Relaxed structures: MgZn4O5

In MgZn4O5, every Mg atom was replaced by Cu, Cd or Sn. Each began in the structure of MgZn4O5, and the atoms and the lattice relaxed within its symmetry.

MgZn4O5 (Imm2), relaxed in PBE (SIESTA):
{"group": "Imm2", "cell": {"a": 3.277, "b": 16.308, "c": 4.594}, "sites": [["Mg", "2b", 0, 0.5, 0.0031], ["O", "2a", 0, 0, 0.7485], ["O", "4d", 0, 0.1999, 0.7484], ["O", "4d", 0, 0.4001, 0.7507], ["Zn", "4d", 0, 0.1002, 0.001], ["Zn", "4d", 0, 0.2997, 0.9991]]}

CuZn4O5 (Imm2), spin-polarized, relaxed in PBE (SIESTA) (doubtful):
{"group": "Imm2", "cell": {"a": 3.237, "b": 16.197, "c": 4.638}, "sites": [["Cu", "2b", 0, 0.5, 0.0102], ["O", "2a", 0, 0, 0.7488], ["O", "4d", 0, 0.2002, 0.7495], ["O", "4d", 0, 0.3996, 0.7459], ["Zn", "4d", 0, 0.1004, 0.0006], ["Zn", "4d", 0, 0.3007, 0.9995]]}

CdZn4O5 (Imm2), relaxed in PBE (SIESTA):
{"group": "Imm2", "cell": {"a": 3.309, "b": 16.75, "c": 4.676}, "sites": [["Cd", "2b", 0, 0.5, 0.011], ["O", "2a", 0, 0, 0.1982], ["O", "4d", 0, 0.2003, 0.2583], ["O", "4d", 0, 0.389, 0.2624], ["Zn", "4d", 0, 0.1049, 0.0005], ["Zn", "4d", 0, 0.2957, 0.9992]]}

SnZn4O5 (Imm2), relaxed in PBE (SIESTA):
{"group": "Imm2", "cell": {"a": 3.319, "b": 17.203, "c": 4.736}, "sites": [["O", "2a", 0, 0, 0.82], ["O", "4d", 0, 0.2003, 0.741], ["O", "4d", 0, 0.3815, 0.7312], ["Sn", "2b", 0, 0.5, 0.9787], ["Zn", "4d", 0, 0.1085, 0.0007], ["Zn", "4d", 0, 0.2929, 0.0028]]}

CdZn4O5 (Imm2), held on the lattice of MgZn4O5, relaxed in PBEsol (VASP):
{"group": "Imm2", "cell": {"a": 3.233, "b": 16.124, "c": 4.544}, "sites": [["Cd", "2b", 0, 0.5, 0.9905], ["O", "2a", 0, 0, 0.8036], ["O", "4d", 0, 0.2002, 0.7382], ["O", "4d", 0, 0.3884, 0.7352], ["Zn", "4d", 0, 0.1054, 0.0012], ["Zn", "4d", 0, 0.2954, 0.0034]]}

CdZn4O5 (Imm2), held on the lattice of MgZn4O5, relaxed in PBE (SIESTA):
{"group": "Imm2", "cell": {"a": 3.277, "b": 16.308, "c": 4.594}, "sites": [["Cd", "2b", 0, 0.5, 0.989], ["O", "2a", 0, 0, 0.8008], ["O", "4d", 0, 0.2001, 0.7388], ["O", "4d", 0, 0.3883, 0.7354], ["Zn", "4d", 0, 0.105, 0.0015], ["Zn", "4d", 0, 0.2952, 0.0044]]}
